Relaxed structures: Rb3AuO

In Rb3AuO, one Au atom in 7 was replaced by Zn, Ag or Cd. All runs used one cell of 35 atoms, in which the atoms and the lattice relaxed.

Rb3AuO (Pm-3m), relaxed in r2SCAN:
{"group": "Pm-3m", "cell": {"a": 5.509}, "sites": [["Au", "1a", 0, 0, 0], ["O", "1b", 0.5, 0.5, 0.5], ["Rb", "3c", 0, 0.5, 0.5]]}

Zn substituting for Au in Rb3AuO (Pm-3m), 1 in 7, relaxed in r2SCAN:
{"group": "R-3", "cell": {"a": 20.656, "c": 9.571}, "sites": [["Au", "18f", 0.0469, 0.2382, 0.6667], ["O", "3b", 0, 0, 0.5], ["O", "18f", 0.0473, 0.2373, 0.1665], ["Rb", "9e", 0, 0.5, 0], ["Rb", "18f", 0.024, 0.6209, 0.33], ["Rb", "18f", 0.0248, 0.1234, 0.3442], ["Rb", "18f", 0.0753, 0.8521, 0.9979], ["Zn", "3a", 0, 0, 0]]}

Zn substituting for Au in Rb3AuO (Pm-3m), 1 in 7, relaxed in PBEsol:
{"group": "R-3", "cell": {"a": 20.492, "c": 9.499}, "sites": [["Au", "18f", 0.0469, 0.2384, 0.6656], ["O", "3b", 0, 0, 0.5], ["O", "18f", 0.0472, 0.237, 0.1663], ["Rb", "9e", 0, 0.5, 0], ["Rb", "18f", 0.0242, 0.6212, 0.3291], ["Rb", "18f", 0.0245, 0.1233, 0.3442], ["Rb", "18f", 0.0752, 0.8516, 0.9985], ["Zn", "3a", 0, 0, 0]]}

Ag substituting for Au in Rb3AuO (Pm-3m), 1 in 7, relaxed in r2SCAN:
{"group": "R-3", "cell": {"a": 20.651, "c": 9.559}, "sites": [["Ag", "3a", 0, 0, 0], ["Au", "18f", 0.0476, 0.2387, 0.6659], ["O", "3b", 0, 0, 0.5], ["O", "18f", 0.0476, 0.2383, 0.1668], ["Rb", "9e", 0, 0.5, 0], ["Rb", "18f", 0.0239, 0.6196, 0.3325], ["Rb", "18f", 0.024, 0.1201, 0.3359], ["Rb", "18f", 0.0724, 0.8557, 0.9997]]}

Ag substituting for Au in Rb3AuO (Pm-3m), 1 in 7, relaxed in PBEsol:
{"group": "R-3", "cell": {"a": 20.499, "c": 9.488}, "sites": [["Ag", "3a", 0, 0, 0], ["Au", "18f", 0.0477, 0.2387, 0.6657], ["O", "3b", 0, 0, 0.5], ["O", "18f", 0.0476, 0.2382, 0.1668], ["Rb", "9e", 0, 0.5, 0], ["Rb", "18f", 0.0239, 0.6196, 0.3325], ["Rb", "18f", 0.0239, 0.12, 0.3357], ["Rb", "18f", 0.0722, 0.8558, 0.9998]]}

Cd substituting for Au in Rb3AuO (Pm-3m), 1 in 7, relaxed in r2SCAN:
{"group": "R-3", "cell": {"a": 20.668, "c": 9.577}, "sites": [["Au", "18f", 0.0468, 0.2382, 0.6666], ["Cd", "3a", 0, 0, 0], ["O", "3b", 0, 0, 0.5], ["O", "18f", 0.0473, 0.2373, 0.1665], ["Rb", "9e", 0, 0.5, 0], ["Rb", "18f", 0.0239, 0.621, 0.3299], ["Rb", "18f", 0.0247, 0.1238, 0.3455], ["Rb", "18f", 0.0756, 0.8516, 0.9978]]}

Cd substituting for Au in Rb3AuO (Pm-3m), 1 in 7, relaxed in PBEsol:
{"group": "R-3", "cell": {"a": 20.504, "c": 9.504}, "sites": [["Au", "18f", 0.0468, 0.2385, 0.6654], ["Cd", "3a", 0, 0, 0], ["O", "3b", 0, 0, 0.5], ["O", "18f", 0.0472, 0.2371, 0.1663], ["Rb", "9e", 0, 0.5, 0], ["Rb", "18f", 0.0242, 0.6213, 0.329], ["Rb", "18f", 0.0245, 0.1237, 0.3451], ["Rb", "18f", 0.0755, 0.8512, 0.9985]]}
